Relaxed structures: Mg2Zn3S5

In Mg2Zn3S5, every S atom was replaced by Se or Te. Each began in the structure of Mg2Zn3S5, and the atoms and the lattice relaxed within its symmetry.

Mg2Zn3Se5 (Imm2), relaxed in PBEsol (VASP):
{"group": "Imm2", "cell": {"a": 4.06, "b": 20.448, "c": 5.744}, "sites": [["Mg", "4d", 0, 0.1973, 0.0012], ["Se", "2b", 0, 0.5, 0.7398], ["Se", "4d", 0, 0.0954, 0.7396], ["Se", "4d", 0, 0.3042, 0.7676], ["Zn", "2a", 0, 0, 0.9964], ["Zn", "4d", 0, 0.4047, 0.9984]]}

Mg2Zn3Se5 (Imm2), relaxed in r2SCAN (VASP):
{"group": "Imm2", "cell": {"a": 4.078, "b": 20.478, "c": 5.764}, "sites": [["Mg", "4d", 0, 0.3024, 0.0023], ["Se", "2a", 0, 0, 0.7406], ["Se", "4d", 0, 0.1964, 0.7654], ["Se", "4d", 0, 0.4039, 0.7407], ["Zn", "2b", 0, 0.5, 0.9957], ["Zn", "4d", 0, 0.0959, 0.9985]]}

Mg2Zn3Te5 (Imm2), relaxed in HSE06 (VASP):
{"group": "Imm2", "cell": {"a": 4.421, "b": 22.251, "c": 6.259}, "sites": [["Mg", "4d", 0, 0.3022, 0.9995], ["Te", "2a", 0, 0, 0.2593], ["Te", "4d", 0, 0.1957, 0.2341], ["Te", "4d", 0, 0.4043, 0.2594], ["Zn", "2b", 0, 0.5, 0.003], ["Zn", "4d", 0, 0.0954, 0.0009]]}

Mg2Zn3Te5 (Imm2), relaxed in PBEsol (VASP):
{"group": "Imm2", "cell": {"a": 4.383, "b": 22.119, "c": 6.194}, "sites": [["Mg", "4d", 0, 0.1974, 0.9994], ["Te", "2b", 0, 0.5, 0.7389], ["Te", "4d", 0, 0.0947, 0.7389], ["Te", "4d", 0, 0.3054, 0.7696], ["Zn", "2a", 0, 0, 0.997], ["Zn", "4d", 0, 0.4057, 0.9991]]}

Mg2Zn3Se5 (Imm2), held on the lattice of Mg2Zn3S5, relaxed in HSE06 (VASP):
{"group": "Imm2", "cell": {"a": 3.894, "b": 19.555, "c": 5.51}, "sites": [["Mg", "4d", 0, 0.1981, 0.9996], ["Se", "2b", 0, 0.5, 0.7415], ["Se", "4d", 0, 0.0967, 0.7424], ["Se", "4d", 0, 0.3032, 0.7631], ["Zn", "2a", 0, 0, 0.9987], ["Zn", "4d", 0, 0.4038, 0.9997]]}

Mg2Zn3Se5 (Imm2), held on the lattice of Mg2Zn3S5, relaxed in PBEsol (VASP):
{"group": "Imm2", "cell": {"a": 3.861, "b": 19.44, "c": 5.461}, "sites": [["Mg", "4d", 0, 0.302, 0.9981], ["Se", "2a", 0, 0, 0.74], ["Se", "4d", 0, 0.1958, 0.7659], ["Se", "4d", 0, 0.4041, 0.7414], ["Zn", "2b", 0, 0.5, 0.999], ["Zn", "4d", 0, 0.0952, 0.0001]]}

Mg2Zn3Se5 (Imm2), held on the lattice of Mg2Zn3S5, relaxed in r2SCAN (VASP):
{"group": "Imm2", "cell": {"a": 3.88, "b": 19.488, "c": 5.48}, "sites": [["Mg", "4d", 0, 0.3018, 0.9995], ["Se", "2a", 0, 0, 0.7404], ["Se", "4d", 0, 0.1963, 0.7642], ["Se", "4d", 0, 0.4035, 0.742], ["Zn", "2b", 0, 0.5, 0.9984], ["Zn", "4d", 0, 0.0957, 0.9999]]}
